Ni2Bi3Sb (P21)

The starting structure is that of Pt2Bi3Sb (P21), with Pt replaced by Ni.

VASP relaxed the atoms and the lattice in PBE, with PBE PAW potentials (Ni_pv, Sb, Bi), a 520 eV cutoff, Gaussian smearing of 0.1 eV and 4×4×4 k-points along the computed cell's own vectors. The spins are collinear and spin–orbit coupling is left out, so no moment has an orbital part. An atom's moment is the part within a sphere round it, so the atoms' moments needn't add up to the cell's.

Computing times, on virtual CPUs of a shared Intel Xeon server
Method | k-points | Work | Runs | Total CPU time
PBE (VASP) | 4×4×4 | 1 cell of 12 atoms, relaxed | 7 | 6.4 h
A total includes any relaxation, mostly from another method's geometry, and further runs for band edges, spin states, other properties or references, whose cells and meshes can differ.

The PBE formation energy is against the pure elements, each relaxed by the same method, and has no fitted corrections. In a test on known compounds, such values lay typically 0.05 eV per atom from measured enthalpies, and over 0.18 in one case of ten. It doesn't show whether the crystal is stable against other compounds.

The crystal is monoclinic (P21). Its 12-atom cell in JSON:
{"lattice_angstrom": [[6.5095, 0.0, 0.0044], [0.0, 6.5064, 0.0], [-0.12, 0.0, 6.5089]], "species": ["Ni", "Ni", "Ni", "Ni", "Sb", "Sb", "Bi", "Bi", "Bi", "Bi", "Bi", "Bi"], "fractional": [[0.7474, 0.4946, 0.4877], [0.2526, 0.9946, 0.5123], [0.2635, 0.5071, 0.0003], [0.7365, 0.0071, 0.9997], [0.3832, 0.8651, 0.8683], [0.6168, 0.3651, 0.1317], [0.8874, 0.1351, 0.6377], [0.1126, 0.6351, 0.3623], [0.1186, 0.1353, 0.136], [0.8814, 0.6353, 0.864], [0.6097, 0.8629, 0.3628], [0.3903, 0.3629, 0.6372]]}

Spin moments in μB, in the same order of atoms:
PBE: 0.00 0.00 0.00 0.00 0.00 0.00 0.00 0.00 0.00 0.00 0.00 0.00

Net spin moment of the 12-atom cell: PBE gives 0.00 μB
Formation energy: PBE gives −0.027 eV/atom
Volume: PBE gives 22.97 Å³ per atom

In PBE the state given has no atom with a moment of 0.1 μB or more, and no gap or one of under 0.1 eV. Its spins started with sizes of 1.5 μB on Ni. The crystal was first relaxed from a start with parallel spins, and two other patterns of signs were then tried at that geometry. Both ended with much the same moments as the first. An order that wasn't tried may lie lower. The relaxation kept the symmetry of the atoms and their starting spins. Any distortions of under 0.02 Å were then averaged out.